Magnetic moments of Sr2GdSbO6 (Fm-3m)

The starting structure is Materials Project mp-1523327.

VASP relaxed the atoms and the lattice in PBE+U, with PBE PAW potentials (O, Sr_sv, Sb, Gd), a 520 eV cutoff, Gaussian smearing of 0.05 eV, U = 6 eV on Gd f and 5×5×5 k-points along the computed cell's own vectors. The spins are collinear and spin–orbit coupling is left out, so no moment has an orbital part. An atom's moment is the part within a sphere round it, so the atoms' moments needn't add up to the cell's. In a test, a search of spin orders like the one below ended with antiparallel spins for three in four known antiferromagnets, and with parallel ones for seven in eight ferromagnets.

Computing times, on virtual CPUs of a shared Intel Xeon server
Method | k-points | Work | Runs | Total CPU time
PBE+U (VASP) | 5×5×5 | 1 cell of 10 atoms, relaxed | 6 | 4.1 h
A total includes any relaxation, mostly from another method's geometry, and further runs for band edges, spin states, other properties or references, whose cells and meshes can differ.

A machine-learned potential finds that the relaxed structure, once disturbed, distorts and gains about 62 meV per atom or more. The PBE+U formation energy is against the pure elements, each relaxed by the same method. It includes the fitted corrections of Wang et al. (2021) that the Materials Project uses: −0.687 eV for each O. In a test on known compounds, such values lay typically 0.05 eV per atom from measured enthalpies, and over 0.18 in one case of ten. It doesn't show whether the crystal is stable against other compounds.

The crystal is cubic (Fm-3m). Its 10-atom cell in fractional coordinates:
a, b, c = 5.984, 5.984, 5.984 Å; α, β, γ = 60°, 60°, 60°
O 0.7356 0.2644 0.2644
O 0.2644 0.7356 0.7356
O 0.2644 0.7356 0.2644
O 0.7356 0.2644 0.7356
O 0.2644 0.2644 0.7356
O 0.7356 0.7356 0.2644
Sr 0.25 0.25 0.25
Sr 0.75 0.75 0.75
Sb 0.5 0.5 0.5
Gd 0 0 0

Spin moments in μB, in the same order of atoms:
PBE+U: −0.01 −0.01 −0.01 −0.01 −0.01 −0.01 0.00 0.00 0.00 6.83

Property | Method and value
Net spin moment of the 10-atom cell | PBE+U gives 7.00 μB
Formation energy | PBE+U gives −3.005 eV/atom
Volume | PBE+U gives 15.15 Å³ per atom

In PBE+U the state given has parallel spins, and a gap at the computed k-points. Its spins started with sizes of 7 μB on Gd. The crystal was first relaxed from a start with parallel spins, and two other patterns of signs were then tried at that geometry. The first state is the one given. The nearest other had antiparallel spins that cancel, and lay within 1 meV per atom of Gd of it, above or below. So small a difference leaves the true order open. The relaxation kept the symmetry of the atoms and their starting spins. Any distortions of under 0.02 Å were then averaged out.